Relaxed structures: MnTiO3

Films of MnTiO3 were cut with (001) or (100) faces. Each has the bulk's composition, and bare surfaces. The in-plane lattice was held at the bulk's, and all atoms relaxed.

The (001) surface of MnTiO3 (Pnma), 10.2 Å film, spin-polarized, not the ground state, relaxed in r2SCAN (VASP):
40
Lattice="5.3384 0 0 0 7.4905 0 0 0 22.5478" pbc="T T F"
O 1.82 0.087 6.569
O 1.82 3.658 6.569
O 5.077 5.618 6.72
Mn 2.916 5.618 7.084
Mn 2.823 1.873 7.243
O 4.951 1.873 7.265
Ti 0.227 3.819 7.373
Ti 0.227 7.417 7.373
O 3.677 4.144 8.395
O 3.677 7.092 8.395
O 0.898 4.132 9.053
O 0.898 7.103 9.053
O 2.318 1.873 9.312
Ti 2.718 3.746 9.907
Ti 2.718 7.489 9.907
Mn 5.035 5.618 9.955
Mn 0.325 1.873 10.2
O 2.838 5.618 10.554
O 4.21 0.504 10.961
O 4.21 3.242 10.961
O 1.541 0.504 11.587
O 1.541 3.242 11.587
O 0.169 5.618 11.993
Mn 2.995 1.873 12.348
Ti 0.049 3.746 12.641
Mn 2.365 5.618 12.592
Ti 0.049 7.489 12.641
O 4.987 1.873 13.236
O 3.567 4.132 13.495
O 3.567 7.103 13.495
O 1.008 4.144 14.153
O 1.008 7.092 14.153
Ti 2.896 3.819 15.175
Ti 2.896 7.417 15.175
Mn 0.154 1.873 15.304
O 2.282 1.873 15.283
Mn 0.247 5.618 15.464
O 2.408 5.618 15.827
O 4.489 0.087 15.979
O 4.489 3.658 15.979

The (001) surface of MnTiO3 (Pnma), 10.2 Å film, spin-polarized, not the ground state, relaxed in PBEsol (Quantum ESPRESSO):
40
Lattice="5.2964 0 0 0 7.4574 0 0 0 22.5478" pbc="T T F"
O 1.821 0.101 6.611
O 1.821 3.628 6.611
O 5.034 5.593 6.733
Mn 2.912 5.593 7.133
Mn 2.784 1.864 7.257
O 4.878 1.864 7.28
Ti 0.222 3.801 7.398
Ti 0.222 7.385 7.398
O 3.645 4.154 8.417
O 3.645 7.032 8.417
O 0.881 4.123 9.078
O 0.881 7.063 9.078
O 2.289 1.864 9.305
Ti 2.697 3.732 9.923
Mn 4.997 5.593 9.95
Ti 2.697 7.454 9.923
Mn 0.343 1.864 10.215
O 2.814 5.593 10.588
O 4.191 0.523 10.952
O 4.191 3.206 10.952
O 1.543 0.523 11.596
O 1.543 3.206 11.596
O 0.165 5.593 11.96
Mn 2.991 1.864 12.333
Ti 0.049 3.732 12.625
Mn 2.348 5.593 12.598
Ti 0.049 7.454 12.625
O 4.937 1.864 13.243
O 3.529 4.123 13.47
O 3.529 7.063 13.47
O 0.997 4.154 14.131
O 0.997 7.032 14.131
Ti 2.87 3.801 15.15
Ti 2.87 7.385 15.15
Mn 0.136 1.864 15.291
O 2.229 1.864 15.268
Mn 0.264 5.593 15.415
O 2.386 5.593 15.814
O 4.469 0.101 15.937
O 4.469 3.628 15.937

The (100) surface of MnTiO3 (Pnma), 10.6 Å film, spin-polarized, not the ground state, relaxed in r2SCAN (VASP):
40
Lattice="7.4905 0 0 0 5.1478 0 0 0 22.949" pbc="T T F"
O 3.882 4.142 6.5
O 7.354 4.142 6.5
Mn 5.618 5.12 6.835
O 5.618 1.965 7.101
Mn 1.873 4.956 7.317
Ti 3.868 2.699 7.622
Ti 7.368 2.699 7.622
O 1.873 2.936 7.762
O 0.394 0.888 8.375
O 3.351 0.888 8.375
O 4.227 3.494 9.196
O 7.009 3.494 9.196
Ti 3.781 0.137 10.049
Ti 7.454 0.137 10.049
O 5.618 0.673 9.998
Mn 1.873 2.588 9.952
O 1.873 4.612 10.273
Mn 5.618 2.712 10.607
O 0.457 1.599 11.163
O 3.288 1.599 11.163
O 4.202 4.173 11.786
O 7.033 4.173 11.786
Mn 1.873 0.138 12.342
O 5.618 2.038 12.676
Ti 0.036 2.711 12.9
Ti 3.709 2.711 12.9
Mn 5.618 0.014 12.997
O 1.873 3.247 12.951
O 0.482 0.92 13.753
O 3.263 0.92 13.753
O 4.139 3.462 14.574
O 7.097 3.462 14.574
O 5.618 0.362 15.187
Ti 0.123 0.125 15.327
Ti 3.623 0.125 15.327
Mn 5.618 2.382 15.631
O 1.873 4.539 15.848
Mn 1.873 2.546 16.114
O 0.137 1.568 16.449
O 3.609 1.568 16.449

The (100) surface of MnTiO3 (Pnma), 10.6 Å film, spin-polarized, not the ground state, relaxed in PBEsol (Quantum ESPRESSO):
40
Lattice="7.4574 0 0 0 5.113 0 0 0 22.949" pbc="T T F"
O 3.886 4.108 6.531
O 7.3 4.108 6.531
Mn 5.593 5.064 6.844
O 5.593 1.911 7.133
Mn 1.864 4.919 7.389
Ti 3.863 2.673 7.658
Ti 7.323 2.673 7.658
O 1.864 2.933 7.816
O 0.408 0.866 8.382
O 3.32 0.866 8.382
O 4.229 3.469 9.224
O 6.957 3.469 9.224
O 5.593 0.706 10.004
Mn 1.864 2.581 9.971
Ti 3.767 0.146 10.063
Ti 7.419 0.146 10.063
O 1.864 4.571 10.3
Mn 5.593 2.698 10.614
O 0.473 1.611 11.161
O 3.256 1.611 11.161
O 4.202 4.168 11.788
O 6.984 4.168 11.788
Mn 1.864 0.141 12.335
O 5.593 2.014 12.649
Ti 0.038 2.703 12.886
Ti 3.69 2.703 12.886
O 1.864 3.262 12.945
Mn 5.593 0.025 12.978
O 0.5 0.913 13.725
O 3.228 0.913 13.725
O 4.137 3.422 14.567
O 7.049 3.422 14.567
O 5.593 0.377 15.133
Ti 0.134 0.116 15.291
Ti 3.594 0.116 15.291
Mn 5.593 2.362 15.56
O 1.864 4.467 15.816
Mn 1.864 2.508 16.105
O 0.157 1.551 16.418
O 3.572 1.551 16.418
